GdRhGa (Cmcm)

This crystal was built from LaRhGa (P-62m) by replacing La by Gd, then relaxing it anew from a structure of space group Cmcm.

Method
Structure relaxed by PBEsol in the program VASP. Also run on that structure: r2SCAN (VASP). Relaxed separately: the machine-learned potential PET-OMat-S.

Computing times, on virtual CPUs of a shared Intel Xeon server
Method | k-points | One run
PBEsol (VASP) | 11×11×6 | not given
r2SCAN (VASP) | 11×11×6 | not given
PET-OMat-S | n/a | under 1 s on 1 CPU
PBEsol+DMFT (w2dynamics) | 10×10×6 | 9.4 min on 8 CPUs
One run is the wall time to compute the 6-atom cell from scratch, at fixed geometry with those k-points, plus any analysis of its bands, orbitals and charges, which differs between methods. DMFT's k-points and times are for primitive cells, which can have fewer atoms, and one run covers its bands and all the iterations of its loop.

PBEsol: Without U the 4f levels lie too near the Fermi level. r2SCAN: Without U the 4f levels lie too near the Fermi level. The density of states is a broadened average over interpolated bands, and can be 20% or more from the value at the Fermi level itself. The spins were started parallel, and another order may lie lower.

Structure
data_GdRhGa
_symmetry_space_group_name_H-M 'Cmcm'
_symmetry_Int_Tables_number 63
_cell_length_a 3.613
_cell_length_b 10.799
_cell_length_c 5.8
_cell_angle_alpha 90
_cell_angle_beta 90
_cell_angle_gamma 90
loop_
_atom_site_label
_atom_site_fract_x
_atom_site_fract_y
_atom_site_fract_z
Ga1 0 0.6014 0.25
Rh1 0 0 0
Gd1 0 0.3239 0.25

Stability
At 0 K, PET-OMat-S finds no imaginary vibration in a supercell of 48 atoms. In PBEsol another structure, of space group P-62m, lies 25 meV/atom lower.

Properties
Property | PBEsol | PET-OMat-S | r2SCAN
Formation energy (eV/atom) | −0.833 | −0.787 | n/a
Spin moment per atom (μB) | 2.40 | n/a | 2.46
Volume per atom (Å³) | 18.86 | 19.83 | n/a
Bulk modulus (GPa) | n/a | 91 | n/a
Density of states at E_F (states/eV per atom) | 0.60 | n/a | 0.45

It has no band gap in PBEsol. OFR2 in the program VASP has no result, as it failed a test of convergence. Dynamical mean-field theory (PBEsol+DMFT in w2dynamics; U = 4.5 eV and J = 0.67 eV on Rh d; no 4f states) describes the paramagnet at 600 K. Such results depend on U and J. The paramagnet is a Fermi liquid. It has a mass enhancement of 1.0 and no large unscreened d moment.